Relaxed structures: Zr4N3

Biaxial strain was applied to Zr4N3 in the (001) plane. Positive strain is tensile. The atoms and the rest of the lattice relaxed, so that the only stress is the imposed one.

Zr4N3 (Cmmm), -2.4% biaxial strain in the (001) plane, relaxed in r2SCAN (VASP):
{"group": "Cmmm", "cell": {"a": 6.323, "b": 8.948, "c": 3.325}, "sites": [["N", "2c", 0, 0.5, 0.5], ["N", "4e", 0.25, 0.25, 0], ["Zr", "4g", 0.2395, 0.5, 0], ["Zr", "4j", 0, 0.2527, 0.5]]}

Zr4N3 (Cmmm), -2.4% biaxial strain in the (001) plane, relaxed in PBEsol (Quantum ESPRESSO):
{"group": "Cmmm", "cell": {"a": 6.265, "b": 8.881, "c": 3.3}, "sites": [["N", "2c", 0, 0.5, 0.5], ["N", "4e", 0.25, 0.25, 0], ["Zr", "4g", 0.2391, 0.5, 0], ["Zr", "4j", 0, 0.2534, 0.5]]}

Zr4N3 (Cmmm), -1.2% biaxial strain in the (001) plane, relaxed in r2SCAN (VASP):
{"group": "Cmmm", "cell": {"a": 6.401, "b": 9.058, "c": 3.294}, "sites": [["N", "2c", 0, 0.5, 0.5], ["N", "4e", 0.25, 0.25, 0], ["Zr", "4g", 0.24, 0.5, 0], ["Zr", "4j", 0, 0.2537, 0.5]]}

Zr4N3 (Cmmm), -1.2% biaxial strain in the (001) plane, relaxed in PBEsol (Quantum ESPRESSO):
{"group": "Cmmm", "cell": {"a": 6.342, "b": 8.991, "c": 3.27}, "sites": [["N", "2c", 0, 0.5, 0.5], ["N", "4e", 0.25, 0.25, 0], ["Zr", "4g", 0.2394, 0.5, 0], ["Zr", "4j", 0, 0.2545, 0.5]]}

Zr4N3 (Cmmm), +1.2% biaxial strain in the (001) plane, relaxed in r2SCAN (VASP):
{"group": "Cmmm", "cell": {"a": 6.556, "b": 9.278, "c": 3.238}, "sites": [["N", "2c", 0, 0.5, 0.5], ["N", "4e", 0.25, 0.25, 0], ["Zr", "4g", 0.2404, 0.5, 0], ["Zr", "4j", 0, 0.2554, 0.5]]}

Zr4N3 (Cmmm), +1.2% biaxial strain in the (001) plane, relaxed in PBEsol (Quantum ESPRESSO):
{"group": "Cmmm", "cell": {"a": 6.496, "b": 9.209, "c": 3.212}, "sites": [["N", "2c", 0, 0.5, 0.5], ["N", "4e", 0.25, 0.25, 0], ["Zr", "4g", 0.2397, 0.5, 0], ["Zr", "4j", 0, 0.2564, 0.5]]}

Zr4N3 (Cmmm), +2.4% biaxial strain in the (001) plane, relaxed in r2SCAN (VASP):
{"group": "Cmmm", "cell": {"a": 6.634, "b": 9.388, "c": 3.213}, "sites": [["N", "2c", 0, 0.5, 0.5], ["N", "4e", 0.25, 0.25, 0], ["Zr", "4g", 0.2403, 0.5, 0], ["Zr", "4j", 0, 0.2561, 0.5]]}

Zr4N3 (Cmmm), +2.4% biaxial strain in the (001) plane, relaxed in PBEsol (Quantum ESPRESSO):
{"group": "Cmmm", "cell": {"a": 6.573, "b": 9.318, "c": 3.187}, "sites": [["N", "2c", 0, 0.5, 0.5], ["N", "4e", 0.25, 0.25, 0], ["Zr", "4g", 0.2394, 0.5, 0], ["Zr", "4j", 0, 0.2572, 0.5]]}

Zr4N3 (Cmmm), +2.4% biaxial strain in the (001) plane, other dimensions held, relaxed in r2SCAN (VASP):
{"group": "Cmmm", "cell": {"a": 6.634, "b": 9.388, "c": 3.264}, "sites": [["N", "2c", 0, 0.5, 0.5], ["N", "4e", 0.25, 0.25, 0], ["Zr", "4g", 0.2387, 0.5, 0], ["Zr", "4j", 0, 0.2562, 0.5]]}

Zr4N3 (Cmmm), +2.4% biaxial strain in the (001) plane, other dimensions held, relaxed in PBEsol (Quantum ESPRESSO):
{"group": "Cmmm", "cell": {"a": 6.573, "b": 9.318, "c": 3.24}, "sites": [["N", "2c", 0, 0.5, 0.5], ["N", "4e", 0.25, 0.25, 0], ["Zr", "4g", 0.2378, 0.5, 0], ["Zr", "4j", 0, 0.2573, 0.5]]}
